Relaxed structures: WTi7N8

One point defect at a time was put into WTi7N8: Ti vacancy (site 1 of 3); O interstitial. The perfect cell has 32 atoms. Its lattice was held, and the atoms relaxed.

WTi7N8 (P-3m1), relaxed in r2SCAN (VASP):
{"group": "P-3m1", "cell": {"a": 5.895, "c": 5.258}, "sites": [["N", "2d", "1/3", "2/3", 0.2507], ["N", "6i", 0.1669, 0.3338, 0.7522], ["Ti", "1a", 0, 0, 0], ["Ti", "3e", 0, 0.5, 0], ["Ti", "3f", 0, 0.5, 0.5], ["W", "1b", 0, 0, 0.5]]}

WTi7N8 (P-3m1), relaxed in PBEsol (VASP):
{"group": "P-3m1", "cell": {"a": 5.805, "c": 5.293}, "sites": [["N", "2d", "1/3", "2/3", 0.7504], ["N", "6i", 0.1666, 0.3332, 0.2516], ["Ti", "1b", 0, 0, 0.5], ["Ti", "3e", 0, 0.5, 0], ["Ti", "3f", 0, 0.5, 0.5], ["W", "1a", 0, 0, 0]]}

A neutral Ti vacancy (site 1 of 3) in WTi7N8 (P-3m1), 32-atom cell, relaxed in r2SCAN (VASP):
{"group": "C2/m", "cell": {"a": 10.211, "b": 5.895, "c": 10.515, "beta": 90.0}, "sites": [["N", "4i", 0.1648, 0.5, 0.874], ["N", "4i", 0.1655, 0, 0.8744], ["N", "4i", 0.169, 0, 0.3758], ["N", "4i", 0.1763, 0.5, 0.3689], ["N", "8j", 0.084, 0.2527, 0.1281], ["N", "8j", 0.0847, 0.2384, 0.6277], ["Ti", "2b", 0, 0.5, 0], ["Ti", "4e", 0.25, 0.25, 0], ["Ti", "4f", 0.25, 0.25, 0.5], ["Ti", "4i", 0.0015, 0, 0.2509], ["Ti", "4i", 0.0043, 0.5, 0.2725], ["Ti", "8j", 0.2466, 0.2499, 0.7505], ["W", "2a", 0, 0, 0], ["W", "2c", 0, 0, 0.5]]}

A neutral Ti vacancy (site 1 of 3) in WTi7N8 (P-3m1), 32-atom cell, relaxed in PBEsol (VASP):
{"group": "C2/m", "cell": {"a": 10.055, "b": 5.805, "c": 10.586, "beta": 90.0}, "sites": [["N", "4i", 0.1646, 0.5, 0.6265], ["N", "4i", 0.1653, 0, 0.626], ["N", "4i", 0.1686, 0, 0.1236], ["N", "4i", 0.1766, 0.5, 0.1305], ["N", "8j", 0.0839, 0.2519, 0.3723], ["N", "8j", 0.0848, 0.2379, 0.8731], ["Ti", "2d", 0, 0.5, 0.5], ["Ti", "4e", 0.25, 0.25, 0], ["Ti", "4f", 0.25, 0.25, 0.5], ["Ti", "4i", 0.0017, 0, 0.2488], ["Ti", "4i", 0.0038, 0.5, 0.2302], ["Ti", "8j", 0.2466, 0.25, 0.75], ["W", "2a", 0, 0, 0], ["W", "2c", 0, 0, 0.5]]}

A neutral O interstitial in WTi7N8 (P-3m1), 32-atom cell, relaxed in r2SCAN (VASP):
{"group": "P3m1", "cell": {"a": 5.895, "c": 10.515}, "sites": [["N", "1b", "1/3", "2/3", 0.4436], ["N", "1b", "1/3", "2/3", 0.8662], ["N", "1c", "2/3", "1/3", 0.1106], ["N", "1c", "2/3", "1/3", 0.6258], ["N", "3d", 0.1599, 0.3197, 0.1005], ["N", "3d", 0.1629, 0.3258, 0.6246], ["N", "3d", 0.3373, 0.1686, 0.3682], ["N", "3d", 0.3382, 0.1691, 0.8654], ["O", "1b", "1/3", "2/3", 0.252], ["Ti", "1a", 0, 0, 0.4938], ["Ti", "1a", 0, 0, 0.9879], ["Ti", "3d", 0.0018, 0.5009, 0.988], ["Ti", "3d", 0.5007, 0.0013, 0.7447], ["Ti", "3d", 0.5034, 0.0068, 0.4985], ["Ti", "3d", 0.5107, 0.0215, 0.2358], ["W", "1a", 0, 0, 0.2364], ["W", "1a", 0, 0, 0.7429]]}

A neutral O interstitial in WTi7N8 (P-3m1), 32-atom cell, relaxed in PBEsol (VASP):
{"group": "P3m1", "cell": {"a": 5.805, "c": 10.586}, "sites": [["N", "1b", "1/3", "2/3", 0.4396], ["N", "1b", "1/3", "2/3", 0.8663], ["N", "1c", "2/3", "1/3", 0.1091], ["N", "1c", "2/3", "1/3", 0.6259], ["N", "3d", 0.1607, 0.3213, 0.1034], ["N", "3d", 0.1635, 0.3269, 0.6228], ["N", "3d", 0.3368, 0.1684, 0.8659], ["N", "3d", 0.3371, 0.1685, 0.3678], ["O", "1b", "1/3", "2/3", 0.2559], ["Ti", "1a", 0, 0, 0.4926], ["Ti", "1a", 0, 0, 0.9887], ["Ti", "3d", 0.0023, 0.5011, 0.988], ["Ti", "3d", 0.5005, 0.0009, 0.7444], ["Ti", "3d", 0.5039, 0.0078, 0.4986], ["Ti", "3d", 0.5118, 0.0236, 0.2352], ["W", "1a", 0, 0, 0.2372], ["W", "1a", 0, 0, 0.7426]]}
